Relaxed structures from a DFT study of interstitial Cr in Ga2O3 (C2/m)

They can include metastable forms and reference structures, such as a clean host or a free molecule. Learned potentials proposed many of the starting structures, and made any amorphous part.

A periodic cell (CrGa32O48, net moment 4 μB), relaxed in HSE06:
81
Lattice="7.5168 1.5199 -5.6385 -6.1282 7.5993 -0.0024 4.7396 7.5993 5.6432" pbc="T T T"
O 3.429 6.127 -5.282
Ga 5.269 3.026 -4.612
Ga 5.313 6.104 -4.641
O 7.149 3.032 -4.278
O 1.053 7.556 -4.326
Ga 2.014 9.078 -4.062
Ga 2.1 6.085 -3.969
O 4.885 1.465 -3.504
O 4.894 4.586 -3.517
O 5.041 7.595 -3.465
O 8.954 4.935 -2.45
O 2.796 8.739 -2.436
Cr 3.272 10.635 -2.285
O 2.586 3.027 -2.195
O 2.546 6.018 -2.197
O 8.708 7.632 -2.227
Ga 5.247 4.62 -1.74
Ga -0.696 6.063 -1.689
Ga 5.42 7.589 -1.682
Ga -0.886 9.028 -1.725
Ga 5.74 10.647 -1.544
O 0.279 4.538 -1.402
O 6.396 6.035 -1.44
O 0.267 7.615 -1.43
O 6.503 9.036 -1.359
O -0.106 10.623 -1.394
O 6.509 12.257 -1.377
Ga 8.322 6.088 -1.091
Ga 2.196 7.567 -1.075
Ga 2.171 1.52 -1.04
Ga 2.17 4.541 -1.03
Ga 8.388 9.093 -1.039
Ga 1.613 10.64 -0.679
O -2.033 6.098 -0.389
O 4.107 7.601 -0.359
O 10.23 9.119 -0.38
O 4.098 13.658 -0.365
O 4.04 4.604 -0.343
O -2.085 9.08 -0.305
O 4.335 10.637 -0.319
O 2.036 3.026 0.332
O -4.113 7.603 0.329
O 8.172 7.568 0.324
O 2.012 6.082 0.35
O 1.995 9.032 0.403
O 8.15 10.643 0.35
O 1.984 12.24 0.41
Ga 3.923 6.113 1.034
Ga -2.202 7.586 1.036
Ga 3.967 9.132 0.993
Ga -2.165 10.661 1.013
Ga 3.955 12.137 1.001
Ga 3.91 15.144 1.017
O -0.321 4.575 1.291
O -0.207 10.641 1.304
O 5.836 6.129 1.363
O -0.304 7.587 1.366
O 5.868 9.122 1.403
O 5.863 12.165 1.389
Ga 0.641 3.057 1.573
Ga 0.686 6.066 1.658
Ga 6.864 7.616 1.653
Ga 0.685 9.071 1.72
Ga 6.84 10.647 1.684
Ga 0.659 12.223 1.729
O 3.715 4.575 2.167
O 3.576 7.629 2.182
O 3.555 10.629 2.159
O 3.58 13.642 2.186
O -2.422 9.14 2.282
O 1.189 15.218 3.429
O 1.114 9.135 3.474
O 1.195 12.199 3.455
Ga 4.04 7.609 3.946
Ga 4.018 10.636 3.928
Ga -2.111 12.182 3.96
O -1.1 13.698 4.241
O 5.015 9.132 4.259
Ga 0.86 10.691 4.618
Ga 0.808 13.709 4.594
O 2.703 10.645 5.248

A periodic cell (CrGa32O48, charge +6), relaxed in HSE06:
81
Lattice="7.5168 1.5199 -5.6385 -6.1282 7.5993 -0.0024 4.7396 7.5993 5.6432" pbc="T T T"
O 3.423 6.093 -5.267
Ga 1.532 8.941 -5.185
Ga 5.187 3.064 -4.471
Ga 5.219 6.153 -4.449
O 7.459 3.077 -4.28
O 1.008 7.569 -4.146
Ga 2.081 6.112 -3.942
O 4.947 4.576 -3.366
O 4.903 7.693 -3.398
Cr 2.95 10.661 -3.445
O 4.984 1.57 -3.328
O 2.711 9.409 -2.532
O 2.725 11.912 -2.514
O 2.559 2.999 -2.181
O 2.529 6.069 -2.17
O 8.775 7.663 -2.069
Ga 5.434 7.619 -1.657
Ga 5.528 4.582 -1.636
Ga -0.659 5.998 -1.57
Ga -0.624 9.104 -1.578
Ga 5.449 10.667 -1.571
Ga 5.408 13.73 -1.597
O 0.402 10.645 -1.413
O 6.4 12.19 -1.352
O 6.485 6.123 -1.343
O 0.32 7.545 -1.327
O 6.416 9.153 -1.348
O 0.258 4.36 -1.227
Ga 2.328 4.532 -1.127
Ga 2.275 1.499 -1.05
Ga 8.29 9.178 -0.968
Ga 8.296 6.286 -0.818
Ga 2.132 7.385 -0.841
Ga 2.069 10.653 -0.628
O 4.045 7.596 -0.412
O 3.996 10.633 -0.418
O 4.144 4.519 -0.349
O -2.044 6.097 -0.319
O -1.967 9.115 -0.267
O 4.037 13.636 -0.335
O -1.819 3.019 -0.21
O 10.439 9.166 -0.188
O 1.991 9.03 0.32
O 1.993 2.872 0.446
O 2.021 5.917 0.409
O 8.159 10.665 0.39
O 1.989 12.246 0.366
Ga 0.154 3.29 0.469
O 8.192 7.707 0.487
O -4.153 7.801 0.451
Ga 3.961 9.076 0.937
Ga 3.95 6.013 1.05
Ga -2.094 7.552 1.009
Ga -2.1 10.682 1.024
Ga 3.962 12.206 1.058
Ga 3.857 15.178 1.289
O 5.833 6.091 1.436
O 5.803 9.131 1.392
O -0.221 10.591 1.409
O 5.832 12.169 1.423
O -0.391 4.627 1.531
O -0.241 7.577 1.494
Ga 6.779 7.626 1.736
Ga 6.79 10.643 1.7
Ga 0.669 12.164 1.731
Ga 0.742 6.031 1.806
Ga 0.755 9.076 1.78
O 3.472 10.612 2.049
O 3.464 7.577 2.069
O 3.66 4.54 2.246
O -2.69 9.139 2.242
O 3.554 13.607 2.317
O 1.31 9.143 3.541
O 1.204 12.098 3.479
O 1.172 15.18 3.484
Ga 3.838 7.632 3.787
Ga 3.844 10.535 3.778
O 4.936 9.083 4.269
O -1.137 13.817 4.42
Ga 0.916 13.623 4.528
Ga 0.749 10.65 4.667

A periodic cell (CrGa32O48, charge +5, net moment 1 μB), relaxed in HSE06:
81
Lattice="7.5168 1.5199 -5.6385 -6.1282 7.5993 -0.0024 4.7396 7.5993 5.6432" pbc="T T T"
O 3.416 6.115 -5.272
Ga 1.457 8.954 -5.202
Ga 5.227 3.067 -4.462
Ga 5.226 6.159 -4.466
O 7.378 3.051 -4.247
O 0.988 7.555 -4.166
Ga 2.077 6.107 -3.94
O 4.935 4.594 -3.373
O 4.934 7.699 -3.405
Cr 2.944 10.373 -3.407
O 4.971 1.548 -3.343
O 2.688 9.131 -2.496
O 2.691 11.737 -2.387
O 2.592 3.006 -2.216
O 2.514 6.057 -2.167
O 8.786 7.658 -2.079
Ga 5.458 7.627 -1.659
Ga 5.506 4.586 -1.638
Ga -0.652 6.002 -1.554
Ga -0.652 9.108 -1.579
Ga 5.456 10.689 -1.571
Ga 5.403 13.733 -1.597
O 0.331 10.641 -1.363
O 6.484 6.119 -1.341
O 0.31 7.556 -1.33
O 6.43 9.164 -1.345
O 6.417 12.209 -1.34
O 0.251 4.378 -1.185
Ga 2.264 1.528 -1.07
Ga 2.306 4.508 -1.091
Ga 8.301 9.178 -0.986
Ga 8.313 6.244 -0.868
Ga 2.151 7.439 -0.899
Ga 2.108 10.751 -0.778
O 4.065 7.6 -0.421
O 4.061 10.636 -0.357
O 4.144 4.539 -0.339
O -2.056 6.121 -0.314
O -1.996 9.102 -0.264
O 4.047 13.643 -0.321
O -1.849 3.041 -0.211
O 10.441 9.183 -0.233
O 2.025 3 0.343
O 2.012 9.105 0.258
O 2.033 5.976 0.402
O 8.18 10.656 0.377
O 1.997 12.251 0.373
O 8.19 7.683 0.473
O -4.214 7.87 0.511
Ga 0.199 3.249 0.599
Ga 3.955 9.111 0.921
Ga 3.941 6.032 1.021
Ga -2.044 7.578 1.033
Ga -2.154 10.686 1.054
Ga 3.96 12.181 1.067
Ga 3.832 15.14 1.294
O 5.808 9.127 1.409
O -0.261 10.594 1.434
O 5.835 12.163 1.434
O -0.38 4.651 1.54
O 5.822 6.094 1.453
O -0.202 7.601 1.486
Ga 6.785 7.621 1.725
Ga 0.797 9.115 1.729
Ga 6.808 10.64 1.677
Ga 0.658 12.157 1.711
Ga 0.774 6.051 1.788
O 3.453 7.605 2.047
O 3.467 10.614 2.093
O 3.638 4.566 2.252
O -2.681 9.094 2.267
O 3.55 13.586 2.334
O 1.309 9.146 3.514
O 1.201 12.105 3.465
O 1.159 15.185 3.496
Ga 3.858 7.657 3.752
Ga 3.876 10.567 3.817
O 4.957 9.097 4.272
O -1.136 13.833 4.412
Ga 0.905 13.617 4.52
Ga 0.779 10.648 4.655

A periodic cell (CrGa32O48, charge +2, net moment 2 μB), relaxed in HSE06:
81
Lattice="7.5168 1.5199 -5.6385 -6.1282 7.5993 -0.0024 4.7396 7.5993 5.6432" pbc="T T T"
O 3.382 6.062 -5.268
Ga 5.307 3.068 -4.702
Ga 5.275 6.056 -4.567
O 7.182 3.031 -4.26
O 1.055 7.596 -4.261
Ga 8.139 4.575 -3.974
Ga 2.024 6.058 -3.988
Ga 2.04 9.115 -3.963
O 4.819 1.503 -3.673
O 4.957 4.512 -3.424
O 4.88 7.546 -3.392
O 2.481 6.091 -2.208
O 8.584 7.614 -2.222
O 2.495 9.114 -2.178
O 2.473 12.139 -2.202
O 2.656 3.026 -2.125
Ga -1.087 9.095 -1.954
Ga 5.457 7.533 -1.673
Ga 5.474 10.654 -1.722
Ga 5.362 4.493 -1.635
Ga -0.757 6.106 -1.635
O 0.289 4.601 -1.391
O 6.376 12.191 -1.367
O 6.378 5.997 -1.338
O 0.126 7.742 -1.294
O 6.347 9.096 -1.303
O 0.125 10.468 -1.296
Ga 8.283 6.073 -1.078
Ga 2.183 7.583 -1.087
Ga 2.202 10.65 -1.074
Ga 2.149 1.524 -0.964
Ga 2.185 4.58 -1.027
Ga 8.266 9.088 -1.011
O 10.202 9.103 -0.43
O 4.116 10.619 -0.36
O 4.065 13.646 -0.37
O 4.032 4.615 -0.322
O -2.079 6.042 -0.324
O 4.104 7.62 -0.347
O -1.986 9.124 -0.3
O 8.148 7.529 0.317
Cr -0.063 9.13 0.268
O 1.858 9.126 0.344
O 8.144 10.676 0.342
O 1.99 3.051 0.381
O 1.991 6.174 0.357
O -4.127 7.613 0.375
O 2.005 12.078 0.373
Ga 4.384 9.129 0.788
Ga 3.925 15.149 0.939
Ga 3.899 6.09 1.025
Ga 3.89 12.175 1.037
Ga -2.322 7.543 1.151
Ga -2.336 10.714 1.165
O -0.333 4.586 1.37
O 5.801 6.107 1.445
O -0.42 7.649 1.391
O -0.428 10.624 1.369
O 5.791 12.096 1.438
O 6.038 9.099 1.494
Ga 0.612 6.147 1.642
Ga 6.956 7.519 1.738
Ga 6.947 10.682 1.743
Ga 0.611 12.111 1.657
O 3.485 4.655 2.245
O 3.516 7.769 2.204
O -2.681 9.128 2.22
Ga 2.166 9.13 2.173
O 3.517 10.488 2.219
O 3.571 13.68 2.21
O 1.14 12.136 3.418
O 1.041 9.121 3.521
O 1.297 15.227 3.506
Ga 4.084 7.608 4.009
Ga 4.069 10.678 4.034
Ga -2.099 12.195 3.988
O -1.07 13.699 4.247
O 5.043 9.143 4.263
Ga 0.747 10.675 4.633
Ga 0.835 13.656 4.598
O 2.693 10.647 5.274

A periodic cell (CrGa32O48, charge +6), relaxed in DD-RSH-CAM:
81
Lattice="7.5168 1.5199 -5.6385 -6.1282 7.5993 -0.0024 4.7396 7.5993 5.6432" pbc="T T T"
O 3.436 6.055 -5.25
Ga 1.542 8.92 -5.156
Ga 5.195 3.057 -4.509
Ga 5.235 6.126 -4.461
O 7.534 3.067 -4.304
O 1.02 7.536 -4.158
Ga 2.091 6.088 -3.923
O 5.001 4.555 -3.379
O 4.927 7.668 -3.415
Cr 2.965 10.637 -3.434
O 5.045 1.576 -3.336
O 2.714 9.419 -2.534
O 2.733 11.876 -2.542
O 2.558 2.993 -2.21
O 2.488 6.038 -2.143
O 8.719 7.682 -2.056
Ga 5.409 7.61 -1.664
Ga 5.533 4.58 -1.638
Ga -0.641 6.01 -1.567
Ga -0.612 9.114 -1.576
Ga 5.406 10.666 -1.568
Ga 5.395 13.731 -1.594
O 6.365 9.154 -1.353
O 0.41 10.65 -1.391
O 6.476 6.126 -1.343
O 0.329 7.557 -1.316
O 6.355 12.181 -1.34
O 0.264 4.376 -1.216
Ga 2.283 1.502 -1.075
Ga 2.329 4.491 -1.106
Ga 8.226 9.188 -0.983
Ga 8.28 6.299 -0.8
Ga 2.128 7.372 -0.823
Ga 2.047 10.658 -0.563
O 4.145 4.522 -0.358
O 4.023 7.608 -0.418
O 3.965 10.63 -0.412
O -2.047 6.091 -0.338
O -1.971 9.109 -0.286
O 4.015 13.628 -0.35
O -1.762 3.006 -0.2
O 10.509 9.189 -0.171
O 2.021 2.927 0.378
O -4.14 7.782 0.429
O 1.989 9.034 0.361
O 8.161 10.653 0.381
O 1.98 12.256 0.398
Ga 0.172 3.284 0.478
O 2.035 5.947 0.453
O 8.199 7.718 0.499
Ga 3.958 9.079 0.949
Ga -2.102 7.534 0.991
Ga -2.111 10.69 1.001
Ga 3.94 6.021 1.062
Ga 3.966 12.22 1.064
Ga 3.864 15.188 1.299
O 5.825 6.1 1.415
O 5.807 9.131 1.368
O -0.235 10.596 1.392
O 5.836 12.162 1.414
O -0.375 4.629 1.51
O -0.26 7.577 1.487
Ga 6.769 7.628 1.722
Ga 6.788 10.639 1.683
Ga 0.635 12.173 1.739
Ga 0.729 6.04 1.811
Ga 0.72 9.078 1.778
O 3.519 7.59 2.092
O 3.508 10.625 2.059
O 3.692 4.542 2.244
O -2.711 9.134 2.225
O 3.594 13.617 2.319
O 1.221 9.152 3.545
O 1.13 12.106 3.491
O 1.142 15.177 3.471
Ga 3.9 7.649 3.803
Ga 3.893 10.556 3.779
O 4.973 9.108 4.259
O -1.137 13.811 4.435
Ga 0.91 13.638 4.538
Ga 0.692 10.657 4.662

A periodic cell (CrGa32O48, charge +5, net moment 1 μB), relaxed in DD-RSH-CAM:
81
Lattice="7.5168 1.5199 -5.6385 -6.1282 7.5993 -0.0024 4.7396 7.5993 5.6432" pbc="T T T"
O 3.424 6.115 -5.245
Ga 1.457 8.976 -5.146
Ga 5.245 3.059 -4.443
Ga 5.197 6.183 -4.439
O 7.27 3.081 -4.295
O 0.982 7.549 -4.177
Ga 2.064 6.106 -3.939
Cr 3.013 10.664 -3.652
O 4.947 4.597 -3.372
O 4.946 7.723 -3.384
O 4.975 1.532 -3.339
O 2.568 9.342 -2.31
O 2.596 11.97 -2.295
O 2.514 3.015 -2.162
O 2.474 6.063 -2.161
O 8.739 7.633 -2.089
Ga 5.492 4.579 -1.629
Ga -0.669 6.009 -1.557
Ga 5.476 7.624 -1.643
Ga -0.656 9.101 -1.58
Ga 5.515 10.664 -1.58
Ga 5.448 13.718 -1.585
O 0.323 10.641 -1.374
O 6.473 6.101 -1.347
O 0.3 7.554 -1.318
O 6.464 9.141 -1.326
O 6.447 12.195 -1.317
O 0.234 4.369 -1.195
Ga 2.247 1.506 -1.059
Ga 2.288 4.54 -1.082
Ga 8.339 9.152 -0.965
Ga 8.316 6.204 -0.876
Ga 2.15 7.463 -0.901
Ga 2.114 10.639 -0.796
O 4.067 7.595 -0.426
O 4.069 10.624 -0.422
O -1.877 3.056 -0.27
O 4.11 4.507 -0.336
O -2.07 6.146 -0.318
O -2.01 9.118 -0.271
O 4.059 13.613 -0.35
O 10.413 9.136 -0.246
O 2.03 9.065 0.325
O 2.04 5.967 0.402
O 8.204 10.648 0.411
O 2.025 12.199 0.361
O 1.932 2.888 0.476
Ga 0.077 3.253 0.489
O 8.201 7.638 0.471
O -4.222 7.835 0.479
Ga 3.982 9.09 0.911
Ga 3.955 6.016 1.041
Ga -2.047 7.587 1.048
Ga 3.972 12.178 1.026
Ga -2.053 10.677 1.062
Ga 3.835 15.139 1.283
O 5.85 6.072 1.415
O 5.834 9.125 1.391
O -0.195 10.595 1.417
O 5.848 12.155 1.424
O -0.414 4.654 1.483
O -0.202 7.591 1.477
Ga 6.784 7.607 1.711
Ga 6.817 10.639 1.694
Ga 0.714 12.158 1.707
Ga 0.75 6.03 1.779
Ga 0.801 9.091 1.754
O 3.52 10.606 2.044
O 3.538 7.584 2.059
O 3.705 4.547 2.257
O -2.583 9.149 2.263
O 3.588 13.576 2.319
O 1.286 9.133 3.533
O 1.171 12.118 3.482
O 1.117 15.187 3.485
Ga 3.879 7.63 3.777
Ga 3.86 10.557 3.766
O 4.923 9.102 4.276
O -1.133 13.823 4.437
Ga 0.893 13.632 4.537
Ga 0.804 10.645 4.676

A periodic cell (CrGa32O48, charge +4, net moment 2 μB), relaxed in DD-RSH-CAM:
81
Lattice="7.5168 1.5199 -5.6385 -6.1282 7.5993 -0.0024 4.7396 7.5993 5.6432" pbc="T T T"
O 3.445 6.011 -5.265
Ga 5.299 2.942 -4.65
Ga 5.311 6.114 -4.63
O 7.336 3.184 -4.372
O 1.198 7.69 -4.283
Ga 2.233 9.205 -3.972
Ga 2.073 6.135 -3.937
O 5.091 1.504 -3.457
O 5.274 4.528 -3.43
O 5.069 7.553 -3.45
Ga 7.273 4.535 -3.065
O 2.743 3.062 -2.266
O 2.597 6.062 -2.2
O 8.653 7.529 -2.176
O 2.534 9.156 -2.177
O 2.583 12.146 -2.019
Ga 5.515 7.558 -1.672
Ga -0.57 9.088 -1.685
Ga 5.353 10.551 -1.706
Ga -0.594 6.008 -1.617
Ga 5.261 4.512 -1.535
O 6.457 5.947 -1.503
O 0.351 10.714 -1.524
O 6.232 12.143 -1.452
O 0.359 7.551 -1.355
O 6.477 9.114 -1.398
O 0.374 4.432 -1.227
Ga 2.445 1.505 -1.127
Ga 2.309 4.562 -1.067
Ga 2.26 7.594 -1.038
Ga 8.369 9.043 -1.047
Ga 8.392 6.067 -0.893
Ga 2.278 10.608 -0.897
Ga 7.893 12.137 -0.809
O -1.772 2.993 -0.357
O -1.999 5.975 -0.39
O 4.158 7.582 -0.375
O -1.912 9.073 -0.39
O 10.253 9.16 -0.412
O 4.06 4.542 -0.257
O 4.143 10.595 -0.323
O 4.133 13.706 -0.286
Cr 0.179 2.977 -0.192
O 2.04 2.984 0.168
O -3.987 7.558 0.348
O 2.095 6.087 0.371
O 8.225 7.582 0.39
O 2.061 9.109 0.387
O 8.184 10.665 0.355
O 2.078 12.139 0.479
Ga -2.118 7.566 1.027
Ga 4.025 9.075 1.009
Ga 4.022 12.155 1.047
Ga 3.938 6.099 1.099
Ga -2.282 10.617 1.117
Ga 4.025 15.164 1.1
O -0.191 4.363 1.274
O -0.321 10.591 1.334
O 5.931 12.171 1.325
O 5.865 6.05 1.362
O -0.231 7.487 1.406
O 5.907 9.089 1.388
Ga 0.648 9.059 1.597
Ga 0.639 12.107 1.644
Ga 0.797 5.959 1.669
Ga 6.862 7.561 1.659
Ga 6.814 10.62 1.706
O 3.721 10.612 2.148
O 3.567 4.572 2.203
O 3.684 7.635 2.242
O -2.535 9.056 2.158
O 3.757 13.629 2.255
O 1.222 9.26 3.422
O 1.187 15.144 3.425
Ga 2.586 10.595 3.477
O 1.222 11.941 3.46
Ga 4.159 7.63 4.001
Ga -2.172 12.213 3.961
O -1.039 13.649 4.245
O 5.16 9.177 4.404
Ga 0.843 13.702 4.634

A periodic cell (CrGa32O48, charge +3, net moment 3 μB), relaxed in DD-RSH-CAM:
81
Lattice="7.5168 1.5199 -5.6385 -6.1282 7.5993 -0.0024 4.7396 7.5993 5.6432" pbc="T T T"
O 3.375 6.076 -5.281
Ga 5.301 3.082 -4.736
Ga 5.27 6.071 -4.598
O 7.176 3.043 -4.293
O 1.049 7.615 -4.296
Ga 8.124 4.585 -4
Ga 2.003 6.078 -4.014
Ga 2.027 9.132 -3.988
O 4.833 1.517 -3.698
O 4.979 4.525 -3.454
O 4.912 7.565 -3.42
O 2.594 3.047 -2.16
O 2.427 6.113 -2.228
O 8.533 7.633 -2.243
O 2.445 9.133 -2.19
O 2.423 12.154 -2.219
Ga -1.054 9.122 -1.991
Ga 5.354 4.52 -1.663
Ga -0.767 6.125 -1.66
Ga 5.454 7.559 -1.694
Ga 5.466 10.669 -1.748
O 0.263 4.616 -1.412
O 6.358 6.021 -1.353
O 6.361 12.201 -1.387
O 0.111 7.762 -1.315
O 6.337 9.12 -1.32
O 0.109 10.492 -1.317
Ga 2.162 4.596 -1.055
Ga 8.264 6.093 -1.099
Ga 2.168 7.598 -1.105
Ga 2.188 10.672 -1.088
Ga 2.14 1.539 -0.998
Ga 8.257 9.107 -1.031
O 10.189 9.121 -0.465
O 4.007 4.636 -0.369
O -2.103 6.056 -0.368
O 4.087 7.646 -0.375
O -1.995 9.14 -0.365
O 4.096 10.628 -0.384
O 4.045 13.665 -0.407
Cr -0.08 9.149 0.243
O 1.984 6.197 0.344
O 8.146 7.547 0.303
O 1.845 9.149 0.341
O 8.14 10.689 0.324
O 1.988 3.068 0.362
O -4.13 7.632 0.362
O 2 12.093 0.367
Ga 4.364 9.146 0.762
Ga 3.918 15.165 0.909
Ga 3.887 6.105 0.986
Ga 3.881 12.194 1.004
Ga -2.329 7.553 1.112
Ga -2.343 10.737 1.125
O -0.337 4.594 1.333
O -0.432 7.651 1.339
O -0.445 10.658 1.32
O 5.787 6.131 1.403
O 6.017 9.121 1.447
O 5.781 12.116 1.401
Ga 0.587 6.156 1.616
Ga 0.584 12.135 1.632
Ga 6.929 7.546 1.7
Ga 6.924 10.696 1.703
O 3.512 4.674 2.211
O 3.513 7.808 2.178
O -2.65 9.146 2.183
Ga 2.163 9.151 2.154
O 3.511 10.492 2.198
O 3.593 13.694 2.182
O 1.082 12.152 3.399
O 1.057 9.138 3.505
O 1.222 15.235 3.473
Ga 4.078 7.627 3.987
Ga 4.061 10.69 4.014
Ga -2.107 12.205 3.962
O 5.025 9.16 4.248
O -1.1 13.714 4.227
Ga 0.733 10.69 4.615
Ga 0.807 13.672 4.575
O 2.678 10.663 5.239

A periodic cell (CrGa32O48, charge +2, net moment 4 μB), relaxed in DD-RSH-CAM:
81
Lattice="7.5168 1.5199 -5.6385 -6.1282 7.5993 -0.0024 4.7396 7.5993 5.6432" pbc="T T T"
O 3.447 6.174 -5.278
Ga 5.222 3.076 -4.611
Ga 5.285 6.136 -4.579
O 0.992 7.486 -4.36
O 7.086 3.088 -4.335
Ga 1.722 9.077 -4.104
Ga 8.11 4.574 -4.044
Ga 2.084 6.05 -4.012
O 4.992 1.506 -3.468
O 4.917 4.617 -3.467
O 5.039 7.699 -3.413
Cr 3.712 10.046 -2.797
O 2.451 12.025 -2.259
O 2.521 3.043 -2.162
O 2.469 6.083 -2.225
O 8.686 7.536 -2.211
O 2.162 9.088 -2.247
Ga 5.346 4.594 -1.697
Ga -0.725 6.058 -1.676
Ga -0.768 9.093 -1.684
Ga 5.489 7.596 -1.636
Ga 5.814 10.692 -1.491
O 0.26 4.551 -1.386
O 6.42 6.048 -1.385
O 0.209 7.581 -1.351
O 0.132 10.652 -1.389
O 6.533 9.061 -1.313
O 6.537 12.298 -1.288
Ga 8.331 6.023 -1.09
Ga 8.406 9.063 -1.056
Ga 2.17 4.575 -1.042
Ga 2.122 7.555 -1.036
Ga 2.161 1.565 -0.947
Ga 1.936 10.646 -0.92
O 4.126 10.492 -0.663
O 4.059 4.594 -0.362
O -2.091 6.134 -0.378
O 4.065 7.619 -0.425
O 10.218 9.101 -0.4
O 4.061 13.597 -0.403
O -2.067 9.112 -0.333
O 2.027 9.147 0.334
O 2.053 12.127 0.33
O 2.039 3.073 0.415
O 2.042 6.086 0.351
O 8.166 7.557 0.384
O 8.153 10.653 0.375
O -4.103 7.893 0.792
Ga 3.959 9.109 0.948
Ga 3.935 6.1 1.036
Ga -2.06 7.595 0.954
Ga -2.132 10.718 1.019
Ga 3.936 12.187 1.039
Ga 3.842 15.159 1.038
O -0.221 10.679 1.297
O 5.837 12.131 1.336
O -0.328 4.597 1.352
O 5.854 6.113 1.379
O -0.213 7.595 1.351
O 5.855 9.128 1.361
Ga 0.706 12.2 1.63
Ga 0.724 6.066 1.659
Ga 6.832 7.625 1.704
Ga 0.701 9.141 1.664
Ga 6.831 10.634 1.706
O 3.643 10.629 2.105
O 3.657 4.588 2.21
O 3.608 7.624 2.16
O 3.547 13.65 2.2
O -2.147 9.226 2.283
O 1.094 9.116 3.443
O 1.203 12.158 3.384
O 1.083 15.224 3.529
Ga 4.046 7.621 3.933
Ga 4.033 10.636 3.918
Ga -2.079 12.202 3.989
O 5.014 9.134 4.284
O -1.086 13.718 4.289
Ga 0.819 13.607 4.502
Ga 0.897 10.661 4.575
O 2.692 10.675 5.23

A periodic cell (CrGa32O48, charge +1, net moment 5 μB), relaxed in DD-RSH-CAM:
81
Lattice="7.5168 1.5199 -5.6385 -6.1282 7.5993 -0.0024 4.7396 7.5993 5.6432" pbc="T T T"
O 3.447 6.128 -5.263
Ga 5.254 3.054 -4.612
Ga 5.314 6.108 -4.603
O 7.135 3.056 -4.351
O 1.024 7.501 -4.35
Ga 1.859 9.066 -4.159
Ga 8.144 4.55 -4.015
Ga 2.089 6.047 -3.995
O 4.999 1.498 -3.473
O 4.958 4.59 -3.464
O 5.049 7.652 -3.452
Cr 3.687 10.078 -2.754
O 2.534 3.041 -2.17
O 2.483 6.079 -2.211
O 8.672 7.568 -2.209
O 2.154 9.086 -2.235
O 2.424 12.076 -2.209
Ga 5.36 4.604 -1.692
Ga -0.722 6.046 -1.695
Ga 5.45 7.622 -1.662
Ga -0.748 9.09 -1.695
Ga 5.737 10.696 -1.462
O 0.273 4.547 -1.375
O 6.396 6.082 -1.381
O 0.216 7.571 -1.358
O 0.136 10.655 -1.367
O 6.507 9.081 -1.311
O 6.507 12.288 -1.298
Ga 8.31 6.063 -1.064
Ga 2.176 1.522 -1.023
Ga 2.171 4.562 -1.036
Ga 2.122 7.562 -1.033
Ga 8.389 9.094 -1.046
Ga 1.939 10.674 -0.888
O 4.059 4.593 -0.366
O -2.044 6.095 -0.376
O 4.053 7.64 -0.416
O 10.214 9.114 -0.397
O 4.154 10.627 -0.402
O 4.06 13.633 -0.403
O -2.05 9.107 -0.342
O 2.013 9.158 0.348
O 2.046 3.024 0.402
O 2.036 6.081 0.353
O -4.134 7.611 0.35
O 8.172 7.574 0.363
O 8.16 10.646 0.379
O 2.023 12.158 0.359
Ga -2.079 7.58 0.949
Ga 3.93 6.103 1.026
Ga 3.943 9.133 1.001
Ga -2.136 10.706 1.006
Ga 3.947 12.145 1.018
Ga 3.871 15.152 1.027
O -0.229 10.692 1.327
O -0.297 4.571 1.356
O 5.838 6.114 1.354
O -0.221 7.599 1.352
O 5.849 9.129 1.369
O 5.85 12.132 1.368
Ga 0.716 6.065 1.661
Ga 6.828 7.62 1.663
Ga 0.686 9.148 1.683
Ga 6.838 10.63 1.702
Ga 0.7 12.216 1.685
O 3.634 4.583 2.194
O 3.587 7.623 2.158
O 3.596 10.636 2.169
O 3.579 13.637 2.179
O -2.17 9.216 2.258
O 1.166 12.213 3.44
O 1.142 15.223 3.436
O 1.089 9.144 3.458
Ga 4.031 7.623 3.93
Ga 4.033 10.637 3.947
Ga -2.094 12.205 3.973
O 5.014 9.129 4.248
O -1.111 13.718 4.25
Ga 0.875 10.701 4.602
Ga 0.796 13.71 4.592
O 2.695 10.663 5.252

A periodic cell (CrGa32O48, net moment 4 μB), relaxed in DD-RSH-CAM:
81
Lattice="7.5168 1.5199 -5.6385 -6.1282 7.5993 -0.0024 4.7396 7.5993 5.6432" pbc="T T T"
O 3.439 6.123 -5.268
Ga 5.287 3.024 -4.613
Ga 5.313 6.11 -4.642
O 7.18 3.033 -4.282
O 1.052 7.538 -4.347
Ga 2.003 9.054 -4.09
Ga 2.097 6.078 -3.97
O 4.943 1.465 -3.502
O 4.953 4.586 -3.517
O 5.069 7.6 -3.467
O 8.928 4.938 -2.483
O 2.774 8.732 -2.468
Cr 3.242 10.635 -2.298
O 2.552 3.025 -2.192
O 2.51 6.018 -2.195
O 8.668 7.638 -2.226
Ga 5.257 4.621 -1.733
Ga -0.687 6.062 -1.685
Ga 5.432 7.591 -1.683
Ga -0.879 9.029 -1.716
Ga 5.733 10.649 -1.54
O 0.274 4.536 -1.39
O 6.396 6.038 -1.433
O 0.263 7.615 -1.419
O 6.496 9.042 -1.351
O -0.135 10.624 -1.358
O 6.503 12.255 -1.361
Ga 8.329 6.084 -1.106
Ga 2.2 7.573 -1.086
Ga 2.165 1.519 -1.04
Ga 2.165 4.543 -1.03
Ga 8.38 9.093 -1.029
Ga 1.598 10.641 -0.657
O 4.027 4.61 -0.354
O -2.042 6.101 -0.4
O 4.099 7.604 -0.375
O 10.226 9.123 -0.393
O 4.087 13.653 -0.381
O -2.098 9.073 -0.306
O 4.356 10.637 -0.298
O 2.041 3.026 0.332
O -4.111 7.6 0.327
O 8.185 7.57 0.334
O 2.019 6.086 0.36
O 1.998 9.033 0.422
O 8.166 10.643 0.372
O 1.988 12.241 0.43
Ga 3.926 6.112 1.026
Ga -2.203 7.587 1.033
Ga 3.98 9.133 0.991
Ga -2.166 10.664 1.01
Ga 3.967 12.131 1
Ga 3.91 15.136 1.013
O -0.323 4.596 1.274
O -0.204 10.639 1.311
O 5.838 6.127 1.355
O -0.309 7.598 1.37
O 5.879 9.115 1.395
O 5.874 12.16 1.39
Ga 0.629 3.085 1.543
Ga 6.86 7.609 1.648
Ga 0.682 6.081 1.652
Ga 0.686 9.074 1.728
Ga 6.837 10.64 1.683
Ga 0.655 12.223 1.732
O 3.745 4.572 2.167
O 3.615 7.625 2.175
O 3.592 10.626 2.163
O 3.62 13.639 2.186
O -2.444 9.143 2.295
O 1.159 15.216 3.427
O 1.074 9.134 3.486
O 1.154 12.199 3.464
Ga 4.044 7.609 3.942
Ga 4.026 10.634 3.931
Ga -2.099 12.182 3.962
O -1.104 13.699 4.248
O 5.011 9.128 4.263
Ga 0.855 10.689 4.627
Ga 0.806 13.71 4.595
O 2.698 10.645 5.237
